Magnetic moments of Fe3Ag2TeO8 (P-1)

The starting structure is that of Li2Ni3TeO8 (C2/m), with Ni replaced by Fe, and Li replaced by Ag.

Method
VASP relaxed the atoms and the lattice in PBE+U, with PBE PAW potentials (O, Fe_pv, Ag, Te), a 520 eV cutoff, Gaussian smearing of 0.05 eV, U = 5.3 eV on Fe d and 5×5×4 k-points along the computed cell's own vectors. r2SCAN was run once at that geometry, with no U, from the same starting spins. The spins are collinear and spin–orbit coupling is left out, so no moment has an orbital part. An atom's moment is the part within a sphere round it, so the atoms' moments needn't add up to the cell's. In a test, such moments on V to Ni lay typically 0.2 to 0.4 μB from measured ordered moments. In a test, a search of spin orders like the one below ended with antiparallel spins for three in four known antiferromagnets, and with parallel ones for seven in eight ferromagnets.

Computing times, on virtual CPUs of a shared Intel Xeon server
Method | k-points | Work | Runs | Total CPU time
PBE+U (VASP) | 5×5×4 | 1 cell of 14 atoms, relaxed | 9 | 6 h
r2SCAN (VASP) | 5×5×4 | 1 cell of 14 atoms, fixed geometry | 1 | 60 min
A total includes any relaxation, mostly from another method's geometry, and further runs for band edges, spin states, other properties or references, whose cells and meshes can differ.

The PBE+U formation energy is against the pure elements, each relaxed by the same method but with no U on Fe. It includes the fitted corrections of Wang et al. (2021) that the Materials Project uses: −0.687 eV for each O and −2.256 eV for each Fe. In a test on known compounds, such values lay typically 0.05 eV per atom from measured enthalpies, and over 0.18 in one case of ten. It doesn't show whether the crystal is stable against other compounds.

Structure
The crystal is triclinic (P-1). Its 14-atom cell in POSCAR format:
Fe3Ag2TeO8
1.0
5.6131 -3.1552 -0.1165
5.5677 3.0731 -0.1131
-3.933 0.0318 5.3327
O Fe Ag Te
8 3 2 1
Direct
0.2692 0.2756 0.8399
0.7308 0.7244 0.1601
0.6993 0.2728 0.2675
0.2761 0.2708 0.2443
0.2708 0.7046 0.2703
0.7292 0.2954 0.7297
0.7239 0.7292 0.7557
0.3007 0.7272 0.7325
0.5 0 0
0.5 0.5 0
0 0.5 0
0.1473 0.1628 0.4216
0.8527 0.8372 0.5784
0.5 0.5 0.5

Spin moments in μB, in the same order of atoms:
PBE+U: 0.02 0.02 0.08 0.00 −0.04 −0.04 0.00 0.08 4.26 3.75 −4.25 0.00 0.00 0.00
r2SCAN: 0.06 0.06 0.11 −0.01 −0.03 −0.03 −0.01 0.11 4.03 3.79 −4.04 0.01 0.01 −0.02

Results
Net spin moment of the 14-atom cell: PBE+U gives 4.00 μB, r2SCAN gives 4.14 μB
Formation energy: PBE+U gives −1.295 eV/atom
Volume: PBE+U gives 13.06 Å³ per atom

In PBE+U the state given has antiparallel spins that don't cancel, and a gap at the computed k-points. Its spins started with sizes of 5 μB on Fe. The crystal was first relaxed from a start with parallel spins, and two other patterns of signs were then tried at that geometry. The lower lay 20 meV per atom of Fe below the first state, so it was relaxed in its turn and is the one given. The first had parallel spins, with a net moment of 14.00 μB for this cell. An order that wasn't tried may lie lower. The relaxation kept the symmetry of the atoms and their starting spins. Any distortions of under 0.02 Å were then averaged out. The crystal started in the space group C2/m and ended in P-1. That change may belong to this one state at 0 K, and need not be seen in a sample.